Relaxed structures: ScSi2NbO8

In ScSi2NbO8, every Sc atom was replaced by Y, La or Lu. Each began in the structure of ScSi2NbO8, and the atoms and the lattice relaxed within its symmetry.

ScSi2NbO8 (I-4), relaxed in PBEsol:
{"group": "I-4", "cell": {"a": 4.66, "c": 10.323}, "sites": [["Nb", "2b", 0, 0, 0.5], ["O", "8g", 0.1601, 0.2396, 0.3321], ["O", "8g", 0.1721, 0.7342, 0.9261], ["Sc", "2d", 0, 0.5, 0.75], ["Si", "2a", 0, 0, 0], ["Si", "2c", 0, 0.5, 0.25]]}

ScSi2NbO8 (I-4), relaxed in r2SCAN+rVV10:
{"group": "I-4", "cell": {"a": 4.655, "c": 10.349}, "sites": [["Nb", "2b", 0, 0, 0.5], ["O", "8g", 0.158, 0.2401, 0.3314], ["O", "8g", 0.1704, 0.7349, 0.9268], ["Sc", "2d", 0, 0.5, 0.75], ["Si", "2a", 0, 0, 0], ["Si", "2c", 0, 0.5, 0.25]]}

YSi2NbO8 (I-4), relaxed in r2SCAN:
{"group": "I-4", "cell": {"a": 4.734, "c": 10.679}, "sites": [["Nb", "2b", 0, 0, 0.5], ["O", "8g", 0.1424, 0.2447, 0.3333], ["O", "8g", 0.1708, 0.7359, 0.9322], ["Si", "2a", 0, 0, 0], ["Si", "2c", 0, 0.5, 0.25], ["Y", "2d", 0, 0.5, 0.75]]}

YSi2NbO8 (I-4), relaxed in r2SCAN+rVV10:
{"group": "I-4", "cell": {"a": 4.728, "c": 10.637}, "sites": [["Nb", "2b", 0, 0, 0.5], ["O", "8g", 0.1424, 0.2445, 0.3337], ["O", "8g", 0.1705, 0.7359, 0.9317], ["Si", "2a", 0, 0, 0], ["Si", "2c", 0, 0.5, 0.25], ["Y", "2d", 0, 0.5, 0.75]]}

LaSi2NbO8 (I-4), relaxed in PBEsol:
{"group": "I-4", "cell": {"a": 4.793, "c": 11.048}, "sites": [["La", "2d", 0, 0.5, 0.75], ["Nb", "2b", 0, 0, 0.5], ["O", "8g", 0.1286, 0.2474, 0.3353], ["O", "8g", 0.1742, 0.7347, 0.9386], ["Si", "2a", 0, 0, 0], ["Si", "2c", 0, 0.5, 0.25]]}

LaSi2NbO8 (I-4), relaxed in r2SCAN+rVV10:
{"group": "I-4", "cell": {"a": 4.789, "c": 11.097}, "sites": [["La", "2d", 0, 0.5, 0.75], ["Nb", "2b", 0, 0, 0.5], ["O", "8g", 0.1261, 0.2482, 0.3347], ["O", "8g", 0.1729, 0.7355, 0.9393], ["Si", "2a", 0, 0, 0], ["Si", "2c", 0, 0.5, 0.25]]}

LuSi2NbO8 (I-4), relaxed in PBEsol:
{"group": "I-4", "cell": {"a": 4.711, "c": 10.519}, "sites": [["Lu", "2d", 0, 0.5, 0.75], ["Nb", "2b", 0, 0, 0.5], ["O", "8g", 0.1492, 0.2428, 0.3337], ["O", "8g", 0.1718, 0.7348, 0.9295], ["Si", "2a", 0, 0, 0], ["Si", "2c", 0, 0.5, 0.25]]}

LuSi2NbO8 (I-4), relaxed in r2SCAN+rVV10:
{"group": "I-4", "cell": {"a": 4.705, "c": 10.533}, "sites": [["Lu", "2d", 0, 0.5, 0.75], ["Nb", "2b", 0, 0, 0.5], ["O", "8g", 0.1473, 0.2432, 0.3331], ["O", "8g", 0.17, 0.7355, 0.9299], ["Si", "2a", 0, 0, 0], ["Si", "2c", 0, 0.5, 0.25]]}

LuSi2NbO8 (I-4), held on the lattice of ScSi2NbO8, relaxed in r2SCAN:
{"group": "I-4", "cell": {"a": 4.662, "c": 10.391}, "sites": [["Lu", "2d", 0, 0.5, 0.75], ["Nb", "2b", 0, 0, 0.5], ["O", "8g", 0.1477, 0.2433, 0.334], ["O", "8g", 0.1695, 0.736, 0.9285], ["Si", "2a", 0, 0, 0], ["Si", "2c", 0, 0.5, 0.25]]}

LuSi2NbO8 (I-4), held on the lattice of ScSi2NbO8, relaxed in PBEsol:
{"group": "I-4", "cell": {"a": 4.66, "c": 10.323}, "sites": [["Lu", "2d", 0, 0.5, 0.75], ["Nb", "2b", 0, 0, 0.5], ["O", "8g", 0.15, 0.2428, 0.335], ["O", "8g", 0.1713, 0.7356, 0.9274], ["Si", "2a", 0, 0, 0], ["Si", "2c", 0, 0.5, 0.25]]}

LuSi2NbO8 (I-4), held on the lattice of ScSi2NbO8, relaxed in r2SCAN+rVV10:
{"group": "I-4", "cell": {"a": 4.655, "c": 10.349}, "sites": [["Lu", "2d", 0, 0.5, 0.75], ["Nb", "2b", 0, 0, 0.5], ["O", "8g", 0.1479, 0.2431, 0.3343], ["O", "8g", 0.1694, 0.7361, 0.9281], ["Si", "2a", 0, 0, 0], ["Si", "2c", 0, 0.5, 0.25]]}
